Relaxed structures: Fe3Ni

In Fe3Ni, every Fe atom was replaced by Co or Ru. Each began in the structure of Fe3Ni, and the atoms and the lattice relaxed within its symmetry.

Fe3Ni (Cmmm), spin-polarized, relaxed in PBEsol (VASP):
{"group": "Cmmm", "cell": {"a": 2.853, "b": 3.892, "c": 7.831}, "sites": [["Fe", "2a", 0, 0, 0], ["Fe", "4l", 0, 0.5, 0.2523], ["Ni", "2d", 0, 0, 0.5]]}

Fe3Ni (Cmmm), spin-polarized, relaxed in LDA (our DFT code):
{"group": "Cmmm", "cell": {"a": 2.87, "b": 3.795, "c": 7.615}, "sites": [["Fe", "2a", 0, 0, 0], ["Fe", "4l", 0, 0.5, 0.2523], ["Ni", "2d", 0, 0, 0.5]]}

Co3Ni (P4/mmm), spin-polarized, relaxed in LDA (our DFT code):
{"group": "P4/mmm", "cell": {"a": 2.414, "c": 6.888}, "sites": [["Co", "1a", 0, 0, 0], ["Co", "2h", 0.5, 0.5, 0.2482], ["Ni", "1b", 0, 0, 0.5]]}

Co3Ni (P4/mmm), spin-polarized, relaxed in r2SCAN (our DFT code):
{"group": "P4/mmm", "cell": {"a": 2.471, "c": 7.031}, "sites": [["Co", "1a", 0, 0, 0], ["Co", "2h", 0.5, 0.5, 0.2488], ["Ni", "1b", 0, 0, 0.5]]}

Ru3Ni (P4/mmm), relaxed in LDA (our DFT code):
{"group": "P4/mmm", "cell": {"a": 2.616, "c": 7.267}, "sites": [["Ni", "1b", 0, 0, 0.5], ["Ru", "1a", 0, 0, 0], ["Ru", "2h", 0.5, 0.5, 0.2584]]}

Ru3Ni (Cmmm), held on the lattice of Fe3Ni, relaxed in PBEsol (VASP):
{"group": "Cmmm", "cell": {"a": 2.853, "b": 3.892, "c": 7.831}, "sites": [["Ni", "2d", 0, 0, 0.5], ["Ru", "2a", 0, 0, 0], ["Ru", "4l", 0, 0.5, 0.2613]]}

Ru3Ni (Cmmm), held on the lattice of Fe3Ni, relaxed in LDA (our DFT code):
{"group": "Cmmm", "cell": {"a": 2.87, "b": 3.794, "c": 7.614}, "sites": [["Ni", "2d", 0, 0, 0.5], ["Ru", "2a", 0, 0, 0], ["Ru", "4l", 0, 0.5, 0.2616]]}

Ru3Ni (Cmmm), held on the lattice of Fe3Ni, relaxed in r2SCAN (our DFT code):
{"group": "Cmmm", "cell": {"a": 3.008, "b": 3.921, "c": 7.794}, "sites": [["Ni", "2d", 0, 0, 0.5], ["Ru", "2a", 0, 0, 0], ["Ru", "4l", 0, 0.5, 0.2602]]}
